Computed properties of Zr2Ti2Se3S5 (Cm)

Zr2Ti2Se3S5 was built from ZrTiTe4 (P2/m) by replacing Te by S, then replacing 37.5% of the S by Se in an ordered pattern.

Our DFT code relaxed the cell in r2SCAN+D3(BJ), with our DFT code's soft PAW datasets, plane waves to 500 eV, Gaussian smearing of 0.1 eV. That geometry also served for the hybrid HSEsol (VASP). A copy was also relaxed with the hybrid HSE06+D3(BJ) (our DFT code) and rVV10 (our DFT code).

Computing times, on virtual CPUs of a shared AMD EPYC server
Method | k-points | One run
r2SCAN+D3(BJ) (our DFT code) | 5×5×5 | 1.8 min on 1 CPU
rVV10 (our DFT code) | 5×5×5 | 79 s on 1 CPU
HSE06+D3(BJ) (our DFT code) | 5×5×5 | 2 min on 6 CPUs
HSEsol (VASP) | 3×3×3 | not given
One run is the wall time to compute the 12-atom cell from scratch, at fixed geometry with those k-points, plus any analysis of its bands, orbitals and charges, which differs between methods.

The formation energy's elemental references include the S8 molecule. HSE06+D3(BJ) (our DFT code): In tests on layered crystals, this functional made a layer's own lattice about 1% too small, and put the layers about 3% too close. HSEsol is HSE06's screened hybrid on PBEsol in place of PBE.

Property | r2SCAN+D3(BJ) | HSE06+D3(BJ) | rVV10 | HSEsol
Band gap (eV) | 0.32 | 0.45 | 0.17 | 0.68
Formation energy (eV/atom) | −1.594 | −1.577 | −1.407 | n/a
Volume per atom (Å³) | 22.00 | 20.54 | 22.56 | n/a
Bulk modulus (GPa) | n/a | n/a | 37 | n/a
Shear modulus (GPa) | n/a | n/a | 23 | n/a

In r2SCAN+D3(BJ) the gap is nearly direct in this ordered cell; the valence edge is mainly Se p and S p; the conduction edge is mainly Ti d and Zr d. r2SCAN+rVV10 in our DFT code has no result, as its electronic state failed the program's own checks.

At 0 K, r2SCAN+D3(BJ) finds no imaginary vibration at the zone centre.

Monoclinic, Cm (No. 8), with a = 11.840 Å, b = 7.177 Å, c = 8.562 Å, β = 133.5°
Ti 2a (0.9986, 0, 0.507), 2a (0.5030, 0, 0.495)
Zr 4b (0.2524, 0.253, 0.999)
S 4b (0.0389, 0.252, 0.345), 4b (0.4629, 0.253, 0.657), 2a (0.7831, 0, 0.821)
Se 2a (0.2083, 0, 0.184), 2a (0.7040, 0, 0.178), 2a (0.2945, 0, 0.815)